Relaxed structures: CaSnO3

The amount of Au in CaSnO3 was varied, by putting it in place of one Sn atom in cells of 40 and 20 atoms. In each cell the atoms and the lattice relaxed.

Au substituting for Sn in CaSnO3 (R-3), 12.5% Au, spin-polarized, relaxed in HSE06:
40
Lattice="5.4731 -3.1842 5.0767 -0.0353 6.3913 5.1297 -5.4848 -3.1503 5.111" pbc="T T T"
Ca -0.01 0.015 2.095
O 0.939 -1.317 3.941
O -1.635 -0.166 3.941
O 0.65 1.518 3.948
Sn -2.755 -1.579 4.923
Sn 2.729 -1.581 4.897
Sn -0.02 3.2 4.918
Sn -0.02 0.02 5.279
O 2.101 -3.09 6.234
O 4.357 -1.39 6.236
O 1.764 -0.252 6.247
O -0.697 1.705 6.247
O -3.429 -3.066 6.252
O -1.136 -1.385 6.264
O -3.715 -0.25 6.278
O 1.575 3.379 6.271
O -0.99 4.535 6.263
Ca 0.021 -3.129 7.193
Ca -2.755 1.586 7.228
Ca 2.692 1.618 7.165
Ca -2.728 -1.559 8.121
Ca 2.752 -1.556 8.091
Ca -0.052 3.229 8.115
O 0.936 -4.543 9.033
O -1.649 -3.324 9.038
O 0.73 -1.787 9.004
O 3.684 0.33 9
O -4.371 1.448 9.047
O 3.339 3.124 9.027
O -1.774 0.288 9.125
O 1.035 1.482 9.1
O -2.116 3.132 9.071
Au 0.004 0.06 10.088
Sn -0.002 -3.156 10.341
Sn -2.769 1.648 10.428
Sn 2.722 1.64 10.361
O -0.719 -1.425 11.281
O 1.619 0.148 11.296
O -1.076 1.448 11.519
Ca -0.056 0.047 13.177

Au substituting for Sn in CaSnO3 (R-3), 12.5% Au, spin-polarized, relaxed in PBEsol:
40
Lattice="5.4846 -3.1919 5.0415 -0.0353 6.4048 5.0929 -5.4975 -3.1586 5.0763" pbc="T T T"
Ca -0.01 0.015 2.08
O 0.931 -1.322 3.895
O -1.636 -0.158 3.895
O 0.659 1.512 3.902
Sn -2.762 -1.582 4.878
Sn 2.734 -1.586 4.851
Sn -0.018 3.206 4.871
Sn -0.02 0.018 5.255
O -3.442 -3.065 6.229
O 2.104 -3.09 6.213
O -1.143 -1.397 6.241
O 4.363 -1.403 6.211
O 1.776 -0.255 6.224
O -0.701 1.715 6.224
O 1.573 3.381 6.247
O -0.982 4.546 6.237
O -3.715 -0.253 6.256
Ca 0.022 -3.138 7.14
Ca 2.692 1.621 7.115
Ca -2.759 1.587 7.176
Ca 2.757 -1.558 8.038
Ca -2.733 -1.564 8.067
Ca -0.053 3.234 8.06
O 0.928 -4.553 8.949
O 0.736 -1.796 8.932
O 3.687 0.331 8.914
O 3.348 3.121 8.941
O -1.649 -3.329 8.953
O -1.788 0.287 9.042
O -4.376 1.455 8.963
O 1.042 1.49 9.017
O -2.12 3.133 8.984
Au 0.002 0.058 10.007
Sn -0.004 -3.164 10.282
Sn 2.729 1.642 10.3
Sn -2.775 1.651 10.367
O -0.736 -1.424 11.217
O 1.621 0.136 11.234
O -1.073 1.451 11.46
Ca -0.057 0.042 13.08

Au substituting for Sn in CaSnO3 (R-3), 12.5% Au, spin-polarized, relaxed in r2SCAN:
40
Lattice="5.4855 -3.1923 5.0655 -0.0357 6.4061 5.1179 -5.4977 -3.1581 5.1003" pbc="T T T"
Ca -0.011 0.016 2.091
O 0.939 -1.319 3.924
O -1.638 -0.166 3.924
O 0.651 1.518 3.931
Sn -2.763 -1.583 4.908
Sn 2.735 -1.585 4.881
Sn -0.02 3.206 4.902
Sn -0.02 0.019 5.273
O -3.44 -3.07 6.247
O 2.108 -3.095 6.23
O 4.365 -1.396 6.23
O 1.769 -0.255 6.242
O -0.698 1.71 6.242
O -1.141 -1.391 6.259
O -3.722 -0.254 6.274
O 1.574 3.387 6.265
O -0.988 4.545 6.257
Ca 0.022 -3.139 7.176
Ca -2.76 1.586 7.213
Ca 2.693 1.622 7.152
Ca -2.736 -1.566 8.101
Ca 2.762 -1.558 8.072
Ca -0.055 3.239 8.094
O 0.935 -4.556 9.005
O -1.65 -3.332 9.009
O 0.738 -1.802 8.98
O 3.692 0.333 8.972
O -4.381 1.451 9.018
O -2.123 3.137 9.042
O 3.348 3.129 8.998
O -1.791 0.291 9.092
O 1.048 1.495 9.066
Au 0.004 0.06 10.057
Sn -0.003 -3.166 10.324
Sn 2.731 1.645 10.343
Sn -2.779 1.653 10.411
O -0.726 -1.435 11.267
O 1.629 0.15 11.285
O -1.088 1.453 11.51
Ca -0.056 0.043 13.141

Au substituting for Sn in CaSnO3 (R-3), 25% Au, spin-polarized, relaxed in HSE06:
20
Lattice="5.5001 0.0442 -0.0157 2.7884 4.7906 -0.0474 -0.0031 3.0956 10.1906" pbc="T T T"
Sn 5.497 3.233 0.156
O 4.377 1.816 1.133
O 1.79 2.953 1.132
O 4.859 4.924 1.111
Ca 2.768 4.809 2.041
Ca 2.726 1.626 3.015
O 6.729 4.732 3.844
O 0.682 1.52 4.009
O 3.75 3.427 3.954
Au 5.472 3.196 4.965
Sn 2.735 4.765 5.229
O 1.615 3.261 6.171
O 4.557 4.494 6.2
O 7.596 6.33 6.372
Ca 5.498 6.327 7.175
Ca 5.467 3.136 8.07
O 3.381 3.035 9.023
O 6.445 4.991 9.019
O 3.867 6.139 9.014
Sn 2.742 4.72 9.998

Au substituting for Sn in CaSnO3 (R-3), 25% Au, spin-polarized, relaxed in PBEsol:
20
Lattice="5.5132 0.0426 -0.0144 2.7935 4.7991 -0.0447 -0.002 3.1056 10.1199" pbc="T T T"
Sn 5.512 3.239 0.17
O 4.383 1.813 1.148
O 1.804 2.96 1.147
O 4.868 4.941 1.127
Ca 2.777 4.82 2.026
Ca 2.733 1.629 2.999
O 6.745 4.745 3.803
O 3.75 3.442 3.903
O 0.683 1.517 3.959
Au 5.48 3.202 4.921
Sn 2.738 4.775 5.207
O 1.615 3.255 6.145
O 4.571 4.504 6.178
O 7.609 6.345 6.356
Ca 5.51 6.339 7.127
Ca 5.482 3.144 8.012
O 3.398 3.038 8.941
O 6.454 5 8.942
O 3.883 6.162 8.934
Sn 2.751 4.734 9.919

Au substituting for Sn in CaSnO3 (R-3), 25% Au, spin-polarized, relaxed in r2SCAN:
20
Lattice="5.5153 0.0435 -0.0155 2.7953 4.8023 -0.0471 -0.0033 3.1038 10.1689" pbc="T T T"
Sn 5.514 3.241 0.161
O 4.387 1.821 1.14
O 1.798 2.959 1.138
O 4.875 4.94 1.117
Ca 2.779 4.822 2.034
Ca 2.733 1.63 3.003
O 6.75 4.752 3.828
O 3.747 3.445 3.927
O 0.685 1.511 3.988
Au 5.483 3.203 4.946
Sn 2.74 4.776 5.225
O 1.623 3.266 6.17
O 4.56 4.505 6.203
O 7.616 6.338 6.377
Ca 5.512 6.341 7.163
Ca 5.483 3.144 8.048
O 3.393 3.041 8.996
O 6.461 5.002 8.995
O 3.881 6.158 8.988
Sn 2.751 4.733 9.971
